Relaxed structures: NaNiO2

Films of NaNiO2 with (100) faces were cut to different thicknesses. Each has the bulk's composition, and bare surfaces. The in-plane lattice was held at the bulk's, and all atoms relaxed.

NaNiO2 (C2/m), spin-polarized, relaxed in r2SCAN (VASP):
{"group": "C2/m", "cell": {"a": 5.325, "b": 2.828, "c": 5.537, "beta": 110.82}, "sites": [["Na", "2d", 0, 0.5, 0.5], ["Ni", "2a", 0, 0, 0], ["O", "4i", 0.2146, 0.5, 0.1972]]}

The (100) surface of NaNiO2 (C2/m), 5.0 Å film, spin-polarized, relaxed in r2SCAN (VASP):
8
Lattice="2.8283 0 0 0 5.5381 0 0 0 17.6432" pbc="T T F"
O 0 4.062 6.393
Ni 1.414 4.876 7.186
Na 0 2.293 7.727
O 0 0.12 8.104
O 1.414 2.593 9.54
Na 1.414 0.419 9.916
Ni 0 3.374 10.458
O 1.414 4.188 11.25

The (100) surface of NaNiO2 (C2/m), 7.5 Å film, spin-polarized, relaxed in r2SCAN (VASP):
12
Lattice="2.8283 0 0 0 5.5381 0 0 0 20.1417" pbc="T T F"
O 0 3.891 6.616
Na 0 1.828 7.434
Ni 1.414 4.486 7.636
O 0 5.33 8.616
O 1.414 2.969 9.004
Na 1.414 0.885 10.071
Ni 0 3.655 10.071
O 1.414 4.34 11.138
O 0 1.979 11.526
Ni 1.414 2.823 12.506
Na 0 5.481 12.707
O 0 3.418 13.526

The (100) surface of NaNiO2 (C2/m), 7.5 Å film, spin-polarized, relaxed in PBEsol (VASP):
12
Lattice="2.8401 0 0 0 5.5144 0 0 0 20.1417" pbc="T T F"
O 0 4.04 6.593
Na 0 1.949 7.399
Ni 1.42 4.624 7.582
O 0 5.418 8.537
O 1.42 3.003 9.016
Na 1.42 0.882 10.071
Ni 0 3.639 10.071
O 1.42 4.274 11.125
O 0 1.86 11.605
Ni 1.42 2.653 12.56
Na 0 5.329 12.743
O 0 3.238 13.549

The (100) surface of NaNiO2 (C2/m), 10.0 Å film, spin-polarized, relaxed in r2SCAN (VASP):
16
Lattice="2.8283 0 0 0 5.5381 0 0 0 22.6402" pbc="T T F"
O 0 3.896 6.619
Na 0 1.84 7.433
Ni 1.414 4.491 7.639
O 0 5.342 8.612
O 1.414 2.977 9.013
Na 1.414 0.879 10.047
Ni 0 3.653 10.089
O 1.414 4.342 11.152
O 0 2.025 11.488
Ni 1.414 2.715 12.551
Na 0 5.488 12.594
O 0 3.39 13.627
O 1.414 1.025 14.028
Ni 0 1.876 15.001
Na 1.414 4.527 15.207
O 1.414 2.471 16.021
